Crystal record: Ca8Pd3Au3Zn2 (Fmm2)

Ca8Pd3Au3Zn2 was built from Ca4Au3Zn (Pmm2) by replacing 50% of the Au by Pd in an ordered pattern.

Method
r2SCAN: meta-GGA DFT (our DFT code), gave the structure
HSE06: hybrid DFT (our DFT code), at the r2SCAN geometry
PBEsol: plane-wave DFT (our DFT code), relaxed for itself

Computing times, on virtual CPUs of a shared AMD EPYC server
Method | k-points | One run
r2SCAN (our DFT code) | 5×5×5 | 2.6 min on 2 CPUs
r2SCAN (VASP) | 5×5×5 | not given
PBEsol (our DFT code) | 5×5×5 | 2.7 min on 1 CPU
OFR2 (VASP) | 5×5×5 | not given
r2SCAN+rVV10 (our DFT code) | 5×5×5 | 94 s on 2 CPUs
HSE06 (our DFT code) | 5×5×5 | 2.2 min on 12 CPUs
One run is the wall time to compute the 16-atom cell from scratch, at fixed geometry with those k-points, plus any analysis of its bands, orbitals and charges, which differs between methods.

HSE06 tends to make a metal's bands too wide and its moments too large, so a GGA is often nearer to measurement. The density of states is a broadened average over interpolated bands, and can be 20% or more from the value at the Fermi level itself.

Structure
The crystal is orthorhombic (Fmm2). Its primitive cell in extended XYZ format, in Å:
16
Lattice="-4.0984 4.4111 0 -4.0984 -4.4111 0 4.0984 0 10.9747" pbc="T T T"
Ca -4.096 0 10.93
Ca -0.003 0 10.93
Ca -4.098 -2.206 3.169
Ca -4.098 2.206 3.169
Ca 2.049 0 5.525
Ca -2.049 0 5.55
Ca -2.049 -2.204 8.545
Ca -2.049 2.204 8.545
Zn -2.049 -2.242 0.871
Zn -2.049 2.242 0.871
Pd 0.005 0 7.912
Pd -4.103 0 7.912
Pd -6.148 0 2.218
Au 0 2.206 6.201
Au 0 -2.206 6.201
Au -2.049 0 2.291

Properties
Method | Formation energy (eV/atom) | Volume per atom (Å³) | Density of states within 0.4 eV of E_F (states/eV per atom)
r2SCAN | −0.666 | 24.80 | 0.47
HSE06 | n/a | n/a | 0.40
PBEsol | −0.608 | 24.06 | 0.50

It has no band gap in r2SCAN. It has none in HSE06 either.

Stability
At 0 K, the machine-learned potential MACE-MPA-0 finds no imaginary vibration in a supercell of 64 atoms. Its r2SCAN energy of mixing from Ca4Au3Zn and Ca4Pd3Zn in the Pmm2 structure is −10 meV/atom.